Relaxed structures: Cu2InGaO4

One point defect at a time was put into Cu2InGaO4: O vacancy (next to 1 Cu and 3 Ga); Cu vacancy; Cu interstitial. The perfect cell has 32 atoms. Its lattice was held, and the atoms relaxed.

Cu2InGaO4 (P-3m1), relaxed in r2SCAN (VASP):
{"group": "P-3m1", "cell": {"a": 3.137, "c": 11.587}, "sites": [["Cu", "2d", "1/3", "2/3", 0.7417], ["Ga", "1b", 0, 0, 0.5], ["In", "1a", 0, 0, 0], ["O", "2d", "1/3", "2/3", 0.5823], ["O", "2d", "1/3", "2/3", 0.9008]]}

A neutral O vacancy (next to 1 Cu and 3 Ga) in Cu2InGaO4 (P-3m1), 32-atom cell, relaxed in r2SCAN (VASP):
{"group": "P3m1", "cell": {"a": 6.275, "c": 11.587}, "sites": [["Cu", "1b", "1/3", "2/3", 0.7037], ["Cu", "1c", "2/3", "1/3", 0.258], ["Cu", "3d", 0.1767, 0.3534, 0.2608], ["Cu", "3d", 0.3184, 0.1592, 0.7431], ["Ga", "1a", 0, 0, 0.501], ["Ga", "3d", 0.5007, 0.0014, 0.5059], ["In", "1a", 0, 0, 0.0086], ["In", "3d", 0.0037, 0.5019, 0.9953], ["O", "1b", "1/3", "2/3", 0.8882], ["O", "1c", "2/3", "1/3", 0.0967], ["O", "1c", "2/3", "1/3", 0.4203], ["O", "3d", 0.17, 0.3401, 0.1007], ["O", "3d", 0.1711, 0.3423, 0.4219], ["O", "3d", 0.3264, 0.1632, 0.9016], ["O", "3d", 0.3291, 0.1646, 0.5843]]}

A neutral O vacancy (next to 1 Cu and 3 Ga) in Cu2InGaO4 (P-3m1), 32-atom cell, relaxed in PBEsol (Quantum ESPRESSO):
{"group": "P3m1", "cell": {"a": 6.254, "c": 11.523}, "sites": [["Cu", "1b", "1/3", "2/3", 0.704], ["Cu", "1c", "2/3", "1/3", 0.2578], ["Cu", "3d", 0.1774, 0.3548, 0.2606], ["Cu", "3d", 0.3155, 0.1578, 0.7435], ["Ga", "1a", 0, 0, 0.5001], ["Ga", "3d", 0.5004, 0.0008, 0.5063], ["In", "1a", 0, 0, 0.0101], ["In", "3d", 0.0039, 0.502, 0.9948], ["O", "1b", "1/3", "2/3", 0.8866], ["O", "1c", "2/3", "1/3", 0.0966], ["O", "1c", "2/3", "1/3", 0.42], ["O", "3d", 0.1706, 0.3412, 0.1009], ["O", "3d", 0.1711, 0.3423, 0.4211], ["O", "3d", 0.3251, 0.1626, 0.9018], ["O", "3d", 0.3284, 0.1642, 0.5851]]}

A neutral Cu vacancy in Cu2InGaO4 (P-3m1), 32-atom cell, relaxed in r2SCAN (VASP):
{"group": "P3m1", "cell": {"a": 6.275, "c": 11.587}, "sites": [["Cu", "1b", "1/3", "2/3", 0.2585], ["Cu", "3d", 0.3484, 0.1742, 0.2583], ["Cu", "3d", 0.5018, 0.0037, 0.7418], ["Ga", "1c", "2/3", "1/3", 0.4992], ["Ga", "3d", 0.1633, 0.3267, 0.5031], ["In", "1c", "2/3", "1/3", 0.9991], ["In", "3d", 0.1647, 0.3293, 0.998], ["O", "1a", 0, 0, 0.5759], ["O", "1a", 0, 0, 0.9053], ["O", "1b", "1/3", "2/3", 0.0985], ["O", "1b", "1/3", "2/3", 0.4183], ["O", "3d", 0.3382, 0.1691, 0.1011], ["O", "3d", 0.3411, 0.1706, 0.4158], ["O", "3d", 0.5004, 0.0007, 0.8997], ["O", "3d", 0.5006, 0.0011, 0.5836]]}

A neutral Cu vacancy in Cu2InGaO4 (P-3m1), 32-atom cell, relaxed in PBEsol (Quantum ESPRESSO):
{"group": "P3m1", "cell": {"a": 6.254, "c": 11.523}, "sites": [["Cu", "1b", "1/3", "2/3", 0.2583], ["Cu", "3d", 0.3527, 0.1764, 0.258], ["Cu", "3d", 0.5005, 0.001, 0.742], ["Ga", "1c", "2/3", "1/3", 0.4997], ["Ga", "3d", 0.1632, 0.3264, 0.503], ["In", "1c", "2/3", "1/3", 0.9982], ["In", "3d", 0.1645, 0.3291, 0.9983], ["O", "1a", 0, 0, 0.5768], ["O", "1a", 0, 0, 0.9053], ["O", "1b", "1/3", "2/3", 0.0986], ["O", "1b", "1/3", "2/3", 0.4178], ["O", "3d", 0.0001, 0.5, 0.8995], ["O", "3d", 0.3392, 0.1696, 0.101], ["O", "3d", 0.3415, 0.1708, 0.4153], ["O", "3d", 0.5004, 0.0008, 0.5841]]}

A neutral Cu interstitial in Cu2InGaO4 (P-3m1), 32-atom cell, relaxed in r2SCAN (VASP):
{"group": "P3m1", "cell": {"a": 6.275, "c": 11.587}, "sites": [["Cu", "1a", 0, 0, 0.3152], ["Cu", "1a", 0, 0, 0.7438], ["Cu", "1b", "1/3", "2/3", 0.2616], ["Cu", "3d", 0.0177, 0.5089, 0.7429], ["Cu", "3d", 0.3977, 0.1989, 0.2545], ["Ga", "1c", "2/3", "1/3", 0.5069], ["Ga", "3d", 0.1692, 0.3384, 0.5048], ["In", "1c", "2/3", "1/3", 0.985], ["In", "3d", 0.1666, 0.3333, 0.0041], ["O", "1a", 0, 0, 0.5824], ["O", "1a", 0, 0, 0.9035], ["O", "1b", "1/3", "2/3", 0.1033], ["O", "1b", "1/3", "2/3", 0.421], ["O", "3d", 0.0006, 0.5003, 0.5845], ["O", "3d", 0.011, 0.5055, 0.9002], ["O", "3d", 0.34, 0.17, 0.4177], ["O", "3d", 0.3474, 0.1737, 0.0966]]}

A neutral Cu interstitial in Cu2InGaO4 (P-3m1), 32-atom cell, relaxed in PBEsol (Quantum ESPRESSO):
{"group": "P3m1", "cell": {"a": 6.254, "c": 11.523}, "sites": [["Cu", "1a", 0, 0, 0.3161], ["Cu", "1a", 0, 0, 0.744], ["Cu", "1b", "1/3", "2/3", 0.2613], ["Cu", "3d", 0.0187, 0.5093, 0.7432], ["Cu", "3d", 0.3981, 0.199, 0.2542], ["Ga", "1c", "2/3", "1/3", 0.5072], ["Ga", "3d", 0.1691, 0.3381, 0.5047], ["In", "1c", "2/3", "1/3", 0.9837], ["In", "3d", 0.1665, 0.333, 0.0044], ["O", "1a", 0, 0, 0.583], ["O", "1a", 0, 0, 0.9034], ["O", "1b", "1/3", "2/3", 0.1035], ["O", "1b", "1/3", "2/3", 0.4201], ["O", "3d", 0.0007, 0.5003, 0.5851], ["O", "3d", 0.012, 0.506, 0.9003], ["O", "3d", 0.3409, 0.1705, 0.4168], ["O", "3d", 0.3485, 0.1742, 0.0964]]}
